Relaxed structures: Pb7GeO8

Biaxial strain was applied to Pb7GeO8 in the (001) plane. Positive strain is tensile. Indices refer to the conventional cell of the ordered crystal (Cm). The atoms and the rest of the lattice relaxed, so that the only stress is the imposed one.

Pb7GeO8 (Cm), -2% biaxial strain in the (001) plane, relaxed in rev-vdW-DF2 (VASP):
{"group": "Cm", "cell": {"a": 4.994, "b": 4.833, "c": 24.093, "beta": 90.72}, "sites": [["Ge", "2a", 0.4975, 0, 0.6376], ["O", "2a", 0.0386, 0, 0.9047], ["O", "2a", 0.0423, 0.5, 0.974], ["O", "2a", 0.0698, 0, 0.4133], ["O", "2a", 0.0729, 0.5, 0.4828], ["O", "2a", 0.371, 0.5, 0.6541], ["O", "2a", 0.4199, 0, 0.7171], ["O", "2a", 0.4631, 0.5, 0.1591], ["O", "2a", 0.4678, 0, 0.2284], ["Pb", "2a", 0.0011, 0, 0.2534], ["Pb", "2a", 0.0034, 0.5, 0.8813], ["Pb", "2a", 0.0119, 0, 0.999], ["Pb", "2a", 0.0342, 0.5, 0.3899], ["Pb", "2a", 0.0436, 0, 0.5077], ["Pb", "2a", 0.4674, 0.5, 0.7449], ["Pb", "2a", 0.4954, 0, 0.1357]]}

Pb7GeO8 (Cm), -1% biaxial strain in the (001) plane, relaxed in rev-vdW-DF2 (VASP):
{"group": "Cm", "cell": {"a": 5.045, "b": 4.882, "c": 23.87, "beta": 90.61}, "sites": [["Ge", "2a", 0.4947, 0, 0.6375], ["O", "2a", 0.0537, 0, 0.904], ["O", "2a", 0.0566, 0.5, 0.9746], ["O", "2a", 0.077, 0, 0.4127], ["O", "2a", 0.0795, 0.5, 0.4835], ["O", "2a", 0.3636, 0.5, 0.6537], ["O", "2a", 0.4146, 0, 0.7176], ["O", "2a", 0.4497, 0.5, 0.1585], ["O", "2a", 0.4536, 0, 0.2291], ["Pb", "2a", 0.0112, 0.5, 0.8812], ["Pb", "2a", 0.0182, 0, 0.999], ["Pb", "2a", 0.0344, 0.5, 0.39], ["Pb", "2a", 0.0423, 0, 0.5077], ["Pb", "2a", 0.4661, 0.5, 0.7448], ["Pb", "2a", 0.4901, 0, 0.1357], ["Pb", "2a", 0.4948, 0.5, 0.2534]]}

Pb7GeO8 (Cm), +1% biaxial strain in the (001) plane, relaxed in rev-vdW-DF2 (VASP):
{"group": "Cm", "cell": {"a": 5.146, "b": 4.981, "c": 23.413, "beta": 90.44}, "sites": [["Ge", "2a", 0.4856, 0, 0.6373], ["O", "2a", 0.0741, 0, 0.9027], ["O", "2a", 0.0759, 0.5, 0.9757], ["O", "2a", 0.0963, 0, 0.4116], ["O", "2a", 0.0975, 0.5, 0.485], ["O", "2a", 0.3456, 0.5, 0.6528], ["O", "2a", 0.4009, 0, 0.7183], ["O", "2a", 0.4298, 0.5, 0.1572], ["O", "2a", 0.4331, 0, 0.2303], ["Pb", "2a", 0.0188, 0.5, 0.8811], ["Pb", "2a", 0.0242, 0, 0.9989], ["Pb", "2a", 0.0413, 0.5, 0.3902], ["Pb", "2a", 0.0464, 0, 0.508], ["Pb", "2a", 0.4605, 0.5, 0.7447], ["Pb", "2a", 0.4832, 0, 0.1357], ["Pb", "2a", 0.4867, 0.5, 0.2535]]}

Pb7GeO8 (Cm), +2% biaxial strain in the (001) plane, relaxed in rev-vdW-DF2 (VASP):
{"group": "Cm", "cell": {"a": 5.197, "b": 5.03, "c": 23.183, "beta": 90.41}, "sites": [["Ge", "2a", 0.4848, 0, 0.6371], ["O", "2a", 0.0821, 0, 0.9023], ["O", "2a", 0.0835, 0.5, 0.9766], ["O", "2a", 0.1022, 0, 0.4107], ["O", "2a", 0.1031, 0.5, 0.4855], ["O", "2a", 0.3405, 0.5, 0.6524], ["O", "2a", 0.3981, 0, 0.7186], ["O", "2a", 0.421, 0.5, 0.1566], ["O", "2a", 0.4242, 0, 0.231], ["Pb", "2a", 0.0215, 0.5, 0.8813], ["Pb", "2a", 0.0263, 0, 0.9992], ["Pb", "2a", 0.0418, 0.5, 0.39], ["Pb", "2a", 0.0464, 0, 0.5079], ["Pb", "2a", 0.4616, 0.5, 0.7446], ["Pb", "2a", 0.4798, 0, 0.1357], ["Pb", "2a", 0.4832, 0.5, 0.2536]]}

Pb7GeO8 (Cm), +2% biaxial strain in the (001) plane, other dimensions held, relaxed in rev-vdW-DF2 (VASP):
{"group": "Cm", "cell": {"a": 5.197, "b": 5.03, "c": 23.648, "beta": 90.56}, "sites": [["Ge", "2a", 0.4864, 0, 0.6377], ["O", "2a", 0.082, 0, 0.9034], ["O", "2a", 0.0843, 0.5, 0.976], ["O", "2a", 0.1013, 0, 0.4115], ["O", "2a", 0.1032, 0.5, 0.4845], ["O", "2a", 0.342, 0.5, 0.6531], ["O", "2a", 0.3998, 0, 0.7177], ["O", "2a", 0.4189, 0.5, 0.1576], ["O", "2a", 0.4229, 0, 0.2303], ["Pb", "2a", 0.0211, 0.5, 0.8825], ["Pb", "2a", 0.027, 0, 0.9984], ["Pb", "2a", 0.0405, 0.5, 0.3908], ["Pb", "2a", 0.0463, 0, 0.5067], ["Pb", "2a", 0.4641, 0.5, 0.7434], ["Pb", "2a", 0.4778, 0, 0.1368], ["Pb", "2a", 0.4824, 0.5, 0.2527]]}
